Relaxed structures: Hf2GeSiO8

In Hf2GeSiO8, one Si atom in 4 was replaced by V or In. All runs used one cell of 48 atoms, in which the atoms and the lattice relaxed.

Hf2GeSiO8 (Cmm2), relaxed in r2SCAN:
{"group": "Cmm2", "cell": {"a": 6.423, "b": 6.467, "c": 6.049}, "sites": [["Ge", "2a", 0, 0, 0.5133], ["Hf", "2a", 0, 0, 0.9884], ["Hf", "2b", 0, 0.5, 0.2557], ["O", "4d", 0.1818, 0.5, 0.9647], ["O", "4d", 0.1961, 0.5, 0.5261], ["O", "4e", 0, 0.185, 0.2732], ["O", "4e", 0, 0.212, 0.7365], ["Si", "2b", 0, 0.5, 0.7416]]}

Hf2GeSiO8 (Cmm2), relaxed in r2SCAN+D3(BJ)-ATM:
{"group": "Cmm2", "cell": {"a": 6.411, "b": 6.455, "c": 6.043}, "sites": [["Ge", "2a", 0, 0, 0.5135], ["Hf", "2a", 0, 0, 0.9886], ["Hf", "2b", 0, 0.5, 0.2555], ["O", "4d", 0.1819, 0.5, 0.9646], ["O", "4d", 0.1963, 0.5, 0.526], ["O", "4e", 0, 0.185, 0.2734], ["O", "4e", 0, 0.2122, 0.7365], ["Si", "2b", 0, 0.5, 0.7414]]}

Hf2GeSiO8 (Cmm2), relaxed in HSE06:
{"group": "Cmm2", "cell": {"a": 6.424, "b": 6.465, "c": 6.043}, "sites": [["Ge", "2a", 0, 0, 0.5131], ["Hf", "2a", 0, 0, 0.9878], ["Hf", "2b", 0, 0.5, 0.2566], ["O", "4d", 0.1814, 0.5, 0.9649], ["O", "4d", 0.1958, 0.5, 0.5267], ["O", "4e", 0, 0.1846, 0.2732], ["O", "4e", 0, 0.2114, 0.7356], ["Si", "2b", 0, 0.5, 0.7417]]}

V substituting for Si in Hf2GeSiO8 (Cmm2), 1 in 4, spin-polarized, relaxed in r2SCAN:
{"group": "Fmm2", "cell": {"a": 12.923, "b": 12.975, "c": 12.145}, "sites": [["Ge", "8c", 0, 0.2468, 0.994], ["Ge", "8d", 0.2467, 0, 0.995], ["Hf", "4a", 0, 0, 0.1209], ["Hf", "4a", 0, 0, 0.6207], ["Hf", "8b", 0.25, 0.25, 0.1221], ["Hf", "8c", 0, 0.2468, 0.7544], ["Hf", "8d", 0.2478, 0, 0.7557], ["O", "8c", 0, 0.1431, 0.8819], ["O", "8c", 0, 0.1484, 0.3838], ["O", "8c", 0, 0.1576, 0.1141], ["O", "8c", 0, 0.1577, 0.6125], ["O", "8d", 0.0899, 0, 0.767], ["O", "8d", 0.0946, 0, 0.2575], ["O", "8d", 0.0974, 0, 0.9851], ["O", "8d", 0.1054, 0, 0.4962], ["O", "16e", 0.1521, 0.2497, 0.9871], ["O", "16e", 0.1587, 0.2497, 0.7679], ["O", "16e", 0.2472, 0.0932, 0.1143], ["O", "16e", 0.2498, 0.1059, 0.3816], ["Si", "4a", 0, 0, 0.8782], ["Si", "8b", 0.25, 0.25, 0.3793], ["V", "4a", 0, 0, 0.3793]]}

V substituting for Si in Hf2GeSiO8 (Cmm2), 1 in 4, spin-polarized, relaxed in PBEsol:
{"group": "Fmm2", "cell": {"a": 12.931, "b": 12.986, "c": 12.136}, "sites": [["Ge", "8c", 0, 0.2467, 0.9939], ["Ge", "8d", 0.2461, 0, 0.9948], ["Hf", "4a", 0, 0, 0.1226], ["Hf", "4a", 0, 0, 0.6204], ["Hf", "8b", 0.25, 0.25, 0.1227], ["Hf", "8c", 0, 0.2467, 0.7542], ["Hf", "8d", 0.2477, 0, 0.7554], ["O", "8c", 0, 0.1429, 0.8812], ["O", "8c", 0, 0.1481, 0.383], ["O", "8c", 0, 0.1574, 0.1147], ["O", "8c", 0, 0.1575, 0.6126], ["O", "8d", 0.09, 0, 0.7666], ["O", "8d", 0.0947, 0, 0.2585], ["O", "8d", 0.0969, 0, 0.9859], ["O", "8d", 0.1051, 0, 0.4955], ["O", "16e", 0.1523, 0.2499, 0.9876], ["O", "16e", 0.1585, 0.2499, 0.7677], ["O", "16e", 0.2472, 0.0933, 0.1147], ["O", "16e", 0.2499, 0.1063, 0.8806], ["Si", "4a", 0, 0, 0.8782], ["Si", "8b", 0.25, 0.25, 0.3792], ["V", "4a", 0, 0, 0.3803]]}

V substituting for Si in Hf2GeSiO8 (Cmm2), 1 in 4, spin-polarized, relaxed in r2SCAN+D3(BJ)-ATM:
{"group": "Fmm2", "cell": {"a": 12.899, "b": 12.951, "c": 12.133}, "sites": [["Ge", "8c", 0, 0.2468, 0.9939], ["Ge", "8d", 0.2467, 0, 0.9949], ["Hf", "4a", 0, 0, 0.121], ["Hf", "4a", 0, 0, 0.6207], ["Hf", "8b", 0.25, 0.25, 0.1223], ["Hf", "8c", 0, 0.2468, 0.7543], ["Hf", "8d", 0.2478, 0, 0.7556], ["O", "8c", 0, 0.1429, 0.8819], ["O", "8c", 0, 0.1484, 0.3838], ["O", "8c", 0, 0.1576, 0.114], ["O", "8c", 0, 0.1577, 0.6124], ["O", "8d", 0.0899, 0, 0.767], ["O", "8d", 0.0946, 0, 0.2575], ["O", "8d", 0.0975, 0, 0.9851], ["O", "8d", 0.1055, 0, 0.4962], ["O", "16e", 0.152, 0.2497, 0.9872], ["O", "16e", 0.1586, 0.2497, 0.768], ["O", "16e", 0.2471, 0.0932, 0.1143], ["O", "16e", 0.2498, 0.106, 0.3816], ["Si", "4a", 0, 0, 0.8782], ["Si", "8b", 0.25, 0.25, 0.3794], ["V", "4a", 0, 0, 0.3794]]}

V substituting for Si in Hf2GeSiO8 (Cmm2), 1 in 4, spin-polarized, relaxed in HSE06:
{"group": "Fmm2", "cell": {"a": 12.918, "b": 12.967, "c": 12.135}, "sites": [["Ge", "8c", 0, 0.2471, 0.9941], ["Ge", "8d", 0.2474, 0, 0.995], ["Hf", "4a", 0, 0, 0.12], ["Hf", "4a", 0, 0, 0.6209], ["Hf", "8b", 0.25, 0.25, 0.1217], ["Hf", "8c", 0, 0.2471, 0.7549], ["Hf", "8d", 0.2479, 0, 0.7559], ["O", "8c", 0, 0.1435, 0.8823], ["O", "8c", 0, 0.1482, 0.384], ["O", "8c", 0, 0.1579, 0.114], ["O", "8c", 0, 0.158, 0.6128], ["O", "8d", 0.0898, 0, 0.7671], ["O", "8d", 0.0942, 0, 0.2576], ["O", "8d", 0.0974, 0, 0.9848], ["O", "8d", 0.1046, 0, 0.4957], ["O", "16e", 0.1523, 0.2497, 0.9868], ["O", "16e", 0.1589, 0.2495, 0.7678], ["O", "16e", 0.2475, 0.093, 0.1143], ["O", "16e", 0.2496, 0.1055, 0.3821], ["Si", "4a", 0, 0, 0.8782], ["Si", "8b", 0.25, 0.25, 0.3792], ["V", "4a", 0, 0, 0.3786]]}

In substituting for Si in Hf2GeSiO8 (Cmm2), 1 in 4, relaxed in r2SCAN:
{"group": "Fmm2", "cell": {"a": 13.019, "b": 13.077, "c": 12.223}, "sites": [["Ge", "8c", 0, 0.2445, 0.9942], ["Ge", "8d", 0.2463, 0, 0.9973], ["Hf", "4a", 0, 0, 0.1185], ["Hf", "4a", 0, 0, 0.6232], ["Hf", "8b", 0.25, 0.25, 0.1224], ["Hf", "8c", 0, 0.2432, 0.7541], ["Hf", "8d", 0.2483, 0, 0.7546], ["In", "4a", 0, 0, 0.3807], ["O", "8c", 0, 0.1387, 0.8823], ["O", "8c", 0, 0.1572, 0.6105], ["O", "8c", 0, 0.1585, 0.1142], ["O", "8c", 0, 0.162, 0.3839], ["O", "8d", 0.09, 0, 0.7671], ["O", "8d", 0.0984, 0, 0.9834], ["O", "8d", 0.0989, 0, 0.2453], ["O", "8d", 0.1119, 0, 0.5084], ["O", "16e", 0.1536, 0.2473, 0.9866], ["O", "16e", 0.1591, 0.2459, 0.768], ["O", "16e", 0.2453, 0.0944, 0.1151], ["O", "16e", 0.2473, 0.1053, 0.382], ["Si", "4a", 0, 0, 0.877], ["Si", "8b", 0.25, 0.25, 0.3792]]}

In substituting for Si in Hf2GeSiO8 (Cmm2), 1 in 4, relaxed in PBEsol:
{"group": "Fmm2", "cell": {"a": 13.028, "b": 13.084, "c": 12.223}, "sites": [["Ge", "8c", 0, 0.2445, 0.9941], ["Ge", "8d", 0.2459, 0, 0.9972], ["Hf", "4a", 0, 0, 0.1192], ["Hf", "4a", 0, 0, 0.6234], ["Hf", "8b", 0.25, 0.25, 0.1228], ["Hf", "8c", 0, 0.2429, 0.7537], ["Hf", "8d", 0.2481, 0, 0.7545], ["In", "4a", 0, 0, 0.381], ["O", "8c", 0, 0.1388, 0.8816], ["O", "8c", 0, 0.157, 0.6105], ["O", "8c", 0, 0.1584, 0.1148], ["O", "8c", 0, 0.1618, 0.383], ["O", "8d", 0.09, 0, 0.7668], ["O", "8d", 0.0979, 0, 0.9839], ["O", "8d", 0.099, 0, 0.2455], ["O", "8d", 0.1119, 0, 0.5091], ["O", "16e", 0.1538, 0.2474, 0.9871], ["O", "16e", 0.1589, 0.2458, 0.7677], ["O", "16e", 0.2451, 0.0945, 0.1155], ["O", "16e", 0.2473, 0.1055, 0.3812], ["Si", "4a", 0, 0, 0.8771], ["Si", "8b", 0.25, 0.25, 0.3791]]}

In substituting for Si in Hf2GeSiO8 (Cmm2), 1 in 4, relaxed in r2SCAN+D3(BJ)-ATM:
{"group": "Fmm2", "cell": {"a": 12.995, "b": 13.052, "c": 12.21}, "sites": [["Ge", "8c", 0, 0.2445, 0.9941], ["Ge", "8d", 0.2462, 0, 0.9972], ["Hf", "4a", 0, 0, 0.1185], ["Hf", "4a", 0, 0, 0.6232], ["Hf", "8b", 0.25, 0.25, 0.1225], ["Hf", "8c", 0, 0.2432, 0.754], ["Hf", "8d", 0.2483, 0, 0.7546], ["In", "4a", 0, 0, 0.3808], ["O", "8c", 0, 0.1387, 0.8823], ["O", "8c", 0, 0.1572, 0.6103], ["O", "8c", 0, 0.1585, 0.1142], ["O", "8c", 0, 0.162, 0.3838], ["O", "8d", 0.09, 0, 0.7671], ["O", "8d", 0.0985, 0, 0.9834], ["O", "8d", 0.0989, 0, 0.2454], ["O", "8d", 0.112, 0, 0.5084], ["O", "16e", 0.1535, 0.2473, 0.9867], ["O", "16e", 0.1591, 0.2458, 0.768], ["O", "16e", 0.2452, 0.0944, 0.115], ["O", "16e", 0.2472, 0.1054, 0.3821], ["Si", "4a", 0, 0, 0.8771], ["Si", "8b", 0.25, 0.25, 0.3793]]}
